Relaxed structures: CsReF6

In CsReF6, every Cs atom was replaced by Na, K or Rb. Each began in the structure of CsReF6, and the atoms and the lattice relaxed within its symmetry.

CsReF6 (R-3), spin-polarized, relaxed in PBEsol (GPAW):
{"group": "R-3", "cell": {"a": 8.018, "c": 8.005}, "sites": [["Cs", "3a", 0, 0, 0], ["F", "18f", 0.1018, 0.2206, 0.6386], ["Re", "3b", 0, 0, 0.5]]}

CsReF6 (R-3), spin-polarized, relaxed in r2SCAN (VASP):
{"group": "R-3", "cell": {"a": 8.013, "c": 7.96}, "sites": [["Cs", "3a", 0, 0, 0], ["F", "18f", 0.1018, 0.8777, 0.6382], ["Re", "3b", 0, 0, 0.5]]}

NaReF6 (R-3m), spin-polarized, unstable to distortion according to a learned potential, relaxed in r2SCAN (VASP):
{"group": "R-3m", "cell": {"a": 7.19, "c": 7.177}, "sites": [["F", "18h", 0.0855, 0.5427, 0.3218], ["Na", "3a", 0, 0, 0], ["Re", "3b", 0, 0, 0.5]]}

KReF6 (R-3m), spin-polarized, relaxed in PBEsol (GPAW):
{"group": "R-3m", "cell": {"a": 7.567, "c": 7.46}, "sites": [["F", "18h", 0.1002, 0.5501, 0.316], ["K", "3a", 0, 0, 0], ["Re", "3b", 0, 0, 0.5]]}

RbReF6 (R-3m), spin-polarized, relaxed in PBEsol (GPAW):
{"group": "R-3m", "cell": {"a": 7.756, "c": 7.687}, "sites": [["F", "18h", 0.1055, 0.5527, 0.3113], ["Rb", "3a", 0, 0, 0], ["Re", "3b", 0, 0, 0.5]]}

RbReF6 (R-3m), spin-polarized, relaxed in r2SCAN (VASP):
{"group": "R-3m", "cell": {"a": 7.723, "c": 7.583}, "sites": [["F", "18h", 0.1014, 0.5507, 0.3125], ["Rb", "3a", 0, 0, 0], ["Re", "3b", 0, 0, 0.5]]}

RbReF6 (R-3), held on the lattice of CsReF6, spin-polarized, relaxed in PBEsol (GPAW):
{"group": "R-3", "cell": {"a": 8.014, "c": 8.008}, "sites": [["F", "18f", 0.1051, 0.221, 0.6387], ["Rb", "3a", 0, 0, 0], ["Re", "3b", 0, 0, 0.5]]}

RbReF6 (R-3), held on the lattice of CsReF6, spin-polarized, relaxed in r2SCAN (VASP):
{"group": "R-3", "cell": {"a": 7.819, "c": 7.954}, "sites": [["F", "18f", 0.0911, 0.2282, 0.6389], ["Rb", "3a", 0, 0, 0], ["Re", "3b", 0, 0, 0.5]]}
